Orthorhombic La4PtO8 from first principles

This crystal was built from La4NiO8 (Cmmm) by replacing Ni by Pt.

We optimised the atoms and lattice with plane-wave r2SCAN in VASP, keeping the symmetry. We then ran the hybrid PBE0 (VASP) on the result. For comparison we relaxed it with PBEsol (Quantum ESPRESSO) and the machine-learned potential CHGNet 0.3.0+D3(BJ).

Computing times, on virtual CPUs of a shared Intel Xeon server
Method | k-points | One run
r2SCAN (VASP) | 5×5×5 | not given
PBEsol (Quantum ESPRESSO) | 5×5×5 | 3.2 min on 8 CPUs
mBJ (VASP) | 5×5×5 | not given
PBE0 (VASP) | 3×3×3 | not given
CHGNet 0.3.0+D3(BJ) | n/a | under 1 s on 1 CPU
One run is the wall time to compute the 13-atom cell from scratch, at fixed geometry with those k-points, plus any analysis of its bands, orbitals and charges, which differs between methods.

A machine-learned potential finds that this structure, once disturbed, distorts and gains at least 40 meV per atom. The PBE0 k-mesh misses a band edge, which was reached by a step of 0.18 eV along the r2SCAN bands. Spin-orbit coupling is left out of the properties listed below, though the crystal holds Pt.

The crystal is orthorhombic (Cmmm). Its primitive cell in fractional coordinates:
a, b, c = 6.905, 6.905, 5.388 Å; α, β, γ = 90°, 90°, 132.86°
O 0.3077 0.6923 0
O 0.6923 0.3077 0
O 0.7351 0.7351 0.2527
O 0.2649 0.2649 0.2527
O 0.836 0.164 0.5
O 0.164 0.836 0.5
O 0.2649 0.2649 0.7473
O 0.7351 0.7351 0.7473
Pt 0 0 0.5
La 0.1342 0.8658 0
La 0.8658 0.1342 0
La 0.3672 0.6328 0.5
La 0.6328 0.3672 0.5

Pt has 6 O at 1.98 to 2.08 Å.

Method | Band gap (eV) | Formation energy (eV/atom) | Volume per atom (Å³)
r2SCAN | 2.25 | −2.978 | 14.49
PBE0 | 4.11 | n/a | n/a
PBEsol | 1.75 | −2.757 | 14.11
CHGNet 0.3.0+D3(BJ) | n/a | n/a | 14.22

In r2SCAN the gap is indirect; the valence edge is mainly Pt d and O p.

At 0 K, CHGNet 0.3.0+D3(BJ) finds it unstable, with imaginary vibration at the zone centre (down to 125i cm⁻¹).